Relaxed structures: La3MnAlS7

In La3MnAlS7, one La atom in 6 was replaced by Y or Lu. All runs used one cell of 24 atoms, in which the atoms and the lattice relaxed.

La3MnAlS7 (P63), spin-polarized, not the ground state, relaxed in HSE06:
{"group": "P6_3", "cell": {"a": 10.219, "c": 6.111}, "sites": [["Al", "2b", "1/3", "2/3", 0.4129], ["La", "6c", 0.1391, 0.3758, 0.9926], ["Mn", "2a", 0, 0, 0.2796], ["S", "2b", "1/3", "2/3", 0.7766], ["S", "6c", 0.0892, 0.236, 0.5411], ["S", "6c", 0.1032, 0.5841, 0.2656]]}

La3MnAlS7 (P63), spin-polarized, not the ground state, relaxed in r2SCAN:
{"group": "P6_3", "cell": {"a": 10.238, "c": 6.119}, "sites": [["Al", "2b", "1/3", "2/3", 0.413], ["La", "6c", 0.1398, 0.3757, 0.9924], ["Mn", "2a", 0, 0, 0.2775], ["S", "2b", "1/3", "2/3", 0.7761], ["S", "6c", 0.089, 0.2345, 0.5406], ["S", "6c", 0.1028, 0.5829, 0.2671]]}

Y substituting for La in La3MnAlS7 (P63), 1 in 6, spin-polarized, not the ground state, relaxed in HSE06:
24
Lattice="-0.015 -0.0083 6.1519 10.0718 -0.0518 -0.0254 -5.0808 8.8123 0.0004" pbc="T T T"
La 0.431 3.317 0.061
La -2.446 6.752 0.06
Y 1.903 7.539 0.099
Al 5.028 2.872 0.525
Mn 4.973 8.744 1.286
S 5.328 0.818 1.407
S 3.107 3.615 1.441
S 6.63 4.168 1.424
S 0.042 5.913 1.399
S 3.038 7.932 2.669
S 0.244 2.067 2.79
S -3.419 7.512 2.804
La 3.067 1.21 3.132
La 7.417 1.978 3.119
La 4.52 5.451 3.102
Al 0.006 5.907 3.633
Mn 4.95 8.737 4.374
S 5.003 2.912 4.456
S -1.614 4.599 4.51
S 1.894 5.187 4.607
S -0.268 7.932 4.573
S 8.333 1.154 5.808
S 4.662 6.686 5.846
S 1.887 0.79 5.86

Y substituting for La in La3MnAlS7 (P63), 1 in 6, spin-polarized, not the ground state, relaxed in PBEsol:
24
Lattice="-0.0138 -0.0104 6.0141 9.9512 -0.0498 -0.0231 -5.0187 8.7215 -0.0035" pbc="T T T"
La 0.402 3.267 0.033
La -2.423 6.704 0.031
Y 1.905 7.457 0.059
Al 4.972 2.838 0.496
S 0.045 5.855 1.303
Mn 4.919 8.658 1.334
S 5.259 0.768 1.351
S 3.041 3.598 1.384
S 6.593 4.138 1.367
S 3.009 7.858 2.665
S 0.246 2.042 2.78
S -3.377 7.433 2.788
La 3.014 1.201 3.04
La 7.336 1.94 3.027
La 4.482 5.408 3.002
Al 0.004 5.844 3.526
S 4.946 2.885 4.298
Mn 4.89 8.644 4.35
S -1.636 4.54 4.377
S -0.255 7.887 4.438
S 1.9 5.106 4.477
S 8.241 1.149 5.732
S 1.857 0.775 5.782
S 4.598 6.621 5.769

Y substituting for La in La3MnAlS7 (P63), 1 in 6, spin-polarized, not the ground state, relaxed in r2SCAN:
24
Lattice="-0.0147 -0.0091 6.1607 10.0831 -0.0551 -0.0249 -5.0893 8.8297 -0.0009" pbc="T T T"
La 0.419 3.323 0.062
La -2.446 6.775 0.062
Y 1.909 7.544 0.097
Al 5.034 2.875 0.527
Mn 4.979 8.759 1.3
S 5.322 0.814 1.401
S 3.112 3.629 1.436
S 6.649 4.165 1.417
S 0.044 5.924 1.404
S 3.055 7.945 2.673
S 0.236 2.058 2.795
S -3.431 7.538 2.808
La 3.065 1.219 3.14
La 7.42 1.969 3.125
La 4.533 5.459 3.108
Al 0.005 5.917 3.637
Mn 4.948 8.749 4.392
S 5.008 2.916 4.467
S -1.626 4.617 4.507
S 1.893 5.183 4.603
S -0.256 7.951 4.568
S 8.347 1.141 5.817
S 1.871 0.789 5.87
S 4.668 6.708 5.857

Lu substituting for La in La3MnAlS7 (P63), 1 in 6, spin-polarized, not the ground state, relaxed in HSE06:
24
Lattice="-0.0181 -0.0087 6.1623 10.033 -0.0689 -0.0305 -5.0761 8.8022 0.0024" pbc="T T T"
La 0.411 3.315 0.067
La -2.438 6.752 0.064
Lu 1.874 7.516 0.115
Al 5.005 2.851 0.525
Mn 4.936 8.711 1.273
S 5.294 0.793 1.402
S 3.087 3.598 1.444
S 6.612 4.141 1.424
S 0.053 5.918 1.408
S 3.002 7.892 2.631
S 0.228 2.059 2.787
S -3.413 7.502 2.806
La 3.049 1.207 3.142
La 7.369 1.941 3.124
La 4.496 5.431 3.104
Al 0.008 5.91 3.647
Mn 4.906 8.704 4.37
S 4.975 2.901 4.467
S -1.618 4.602 4.516
S 1.884 5.197 4.644
S -0.248 7.932 4.598
S 8.27 1.106 5.796
S 4.626 6.663 5.844
S 1.869 0.794 5.86

Lu substituting for La in La3MnAlS7 (P63), 1 in 6, spin-polarized, not the ground state, relaxed in PBEsol:
24
Lattice="-0.018 -0.0114 6.0363 9.8893 -0.0708 -0.0302 -5.0057 8.7051 -0.0013" pbc="T T T"
La 0.368 3.262 0.041
La -2.406 6.705 0.041
Lu 1.875 7.421 0.081
Al 4.937 2.809 0.5
S 5.207 0.732 1.347
S 0.063 5.856 1.318
Mn 4.868 8.616 1.319
S 3.011 3.577 1.391
S 6.565 4.1 1.37
S 2.962 7.804 2.616
S 0.225 2.034 2.776
S -3.364 7.419 2.789
La 7.264 1.889 3.041
La 4.449 5.377 3.011
La 2.988 1.199 3.06
Al 0.005 5.844 3.546
S 4.905 2.873 4.324
Mn 4.827 8.598 4.35
S -1.645 4.545 4.391
S 1.883 5.111 4.53
S -0.224 7.884 4.475
S 8.152 1.09 5.722
S 1.83 0.78 5.785
S 4.541 6.592 5.773

Lu substituting for La in La3MnAlS7 (P63), 1 in 6, spin-polarized, not the ground state, relaxed in r2SCAN:
24
Lattice="-0.0184 -0.0098 6.1731 10.0298 -0.0768 -0.031 -5.0814 8.8167 0.0012" pbc="T T T"
La 0.391 3.321 0.07
La -2.434 6.776 0.068
Lu 1.875 7.516 0.116
Al 5.003 2.847 0.527
Mn 4.927 8.717 1.284
S 5.276 0.779 1.393
S 3.085 3.608 1.44
S 6.625 4.129 1.416
S 0.061 5.932 1.414
S 3.007 7.893 2.624
S 0.215 2.05 2.792
S -3.422 7.526 2.809
La 7.355 1.919 3.132
La 4.501 5.432 3.111
La 3.04 1.215 3.152
Al 0.009 5.921 3.652
Mn 4.889 8.706 4.388
S 4.971 2.903 4.481
S -1.631 4.622 4.513
S 1.88 5.195 4.649
S -0.227 7.951 4.599
S 8.264 1.079 5.804
S 1.846 0.794 5.869
S 4.618 6.678 5.856
